Relaxed structures: Pt4Se7Te

In Pt4Se7Te, one Se atom in 21 (site 1 of 7) was replaced by Cl or As. All runs used one cell of 36 atoms, in which the atoms and the lattice relaxed.

Pt4Se7Te (P3m1), relaxed in rev-vdW-DF2 (VASP):
{"group": "P3m1", "cell": {"a": 3.824, "c": 19.969}, "sites": [["Pt", "1c", "2/3", "1/3", 0.2564], ["Pt", "1c", "2/3", "1/3", 0.5017], ["Pt", "1c", "2/3", "1/3", 0.7469], ["Pt", "1c", "2/3", "1/3", 0.9926], ["Se", "1a", 0, 0, 0.3205], ["Se", "1a", 0, 0, 0.5654], ["Se", "1a", 0, 0, 0.8106], ["Se", "1b", "1/3", "2/3", 0.1927], ["Se", "1b", "1/3", "2/3", 0.438], ["Se", "1b", "1/3", "2/3", 0.6832], ["Se", "1b", "1/3", "2/3", 0.9265], ["Te", "1a", 0, 0, 0.0654]]}

Cl substituting for Se (site 1 of 7) in Pt4Se7Te (P3m1), 1 in 21, relaxed in r2SCAN+D3(BJ) (VASP):
{"group": "P31m", "cell": {"a": 6.536, "c": 20.869}, "sites": [["Cl", "1a", 0, 0, 0.1928], ["Pt", "3c", 0, 0.3337, 0.7407], ["Pt", "3c", 0, 0.3339, 0.0072], ["Pt", "3c", 0, 0.3348, 0.4976], ["Pt", "3c", 0, 0.3387, 0.2575], ["Se", "1a", 0, 0, 0.4354], ["Se", "1a", 0, 0, 0.6793], ["Se", "2b", "1/3", "2/3", 0.196], ["Se", "2b", "1/3", "2/3", 0.4369], ["Se", "2b", "1/3", "2/3", 0.6796], ["Se", "3c", 0, 0.6651, 0.0707], ["Se", "3c", 0, 0.6666, 0.8018], ["Se", "3c", 0, 0.6673, 0.5585], ["Se", "3c", 0, 0.6676, 0.3175], ["Te", "1a", 0, 0, 0.9376], ["Te", "2b", "1/3", "2/3", 0.9377]]}

Cl substituting for Se (site 1 of 7) in Pt4Se7Te (P3m1), 1 in 21, relaxed in rev-vdW-DF2 (VASP):
{"group": "P31m", "cell": {"a": 6.624, "c": 20.038}, "sites": [["Cl", "1a", 0, 0, 0.8108], ["Pt", "3c", 0, 0.6619, 0.7442], ["Pt", "3c", 0, 0.6651, 0.5011], ["Pt", "3c", 0, 0.6659, 0.9947], ["Pt", "3c", 0, 0.6661, 0.2568], ["Se", "1a", 0, 0, 0.3209], ["Se", "1a", 0, 0, 0.5661], ["Se", "2b", "1/3", "2/3", 0.3207], ["Se", "2b", "1/3", "2/3", 0.5643], ["Se", "2b", "1/3", "2/3", 0.8082], ["Se", "3c", 0, 0.3321, 0.6816], ["Se", "3c", 0, 0.3323, 0.4377], ["Se", "3c", 0, 0.3334, 0.1934], ["Se", "3c", 0, 0.3358, 0.9287], ["Te", "1a", 0, 0, 0.0668], ["Te", "2b", "1/3", "2/3", 0.067]]}

As substituting for Se (site 1 of 7) in Pt4Se7Te (P3m1), 1 in 21, relaxed in r2SCAN+D3(BJ) (VASP):
{"group": "P31m", "cell": {"a": 6.548, "c": 20.454}, "sites": [["As", "1a", 0, 0, 0.8083], ["Pt", "3c", 0, 0.3324, 0.7487], ["Pt", "3c", 0, 0.3332, 0.9876], ["Pt", "3c", 0, 0.3334, 0.2575], ["Pt", "3c", 0, 0.3337, 0.5046], ["Se", "1a", 0, 0, 0.3198], ["Se", "1a", 0, 0, 0.5667], ["Se", "2b", "1/3", "2/3", 0.3197], ["Se", "2b", "1/3", "2/3", 0.5667], ["Se", "2b", "1/3", "2/3", 0.8098], ["Se", "3c", 0, 0.667, 0.1955], ["Se", "3c", 0, 0.668, 0.4427], ["Se", "3c", 0, 0.6698, 0.9231], ["Se", "3c", 0, 0.6761, 0.6863], ["Te", "1a", 0, 0, 0.0587], ["Te", "2b", "1/3", "2/3", 0.0584]]}

As substituting for Se (site 1 of 7) in Pt4Se7Te (P3m1), 1 in 21, relaxed in rev-vdW-DF2 (VASP):
{"group": "P31m", "cell": {"a": 6.626, "c": 19.908}, "sites": [["As", "1a", 0, 0, 0.19], ["Pt", "3c", 0, 0.3324, 0.252], ["Pt", "3c", 0, 0.3332, 0.0089], ["Pt", "3c", 0, 0.3334, 0.7437], ["Pt", "3c", 0, 0.3338, 0.4972], ["Se", "1a", 0, 0, 0.433], ["Se", "1a", 0, 0, 0.6793], ["Se", "2b", "1/3", "2/3", 0.1889], ["Se", "2b", "1/3", "2/3", 0.4333], ["Se", "2b", "1/3", "2/3", 0.6795], ["Se", "3c", 0, 0.667, 0.8075], ["Se", "3c", 0, 0.6682, 0.5609], ["Se", "3c", 0, 0.6699, 0.0755], ["Se", "3c", 0, 0.6758, 0.3162], ["Te", "1a", 0, 0, 0.9358], ["Te", "2b", "1/3", "2/3", 0.9361]]}
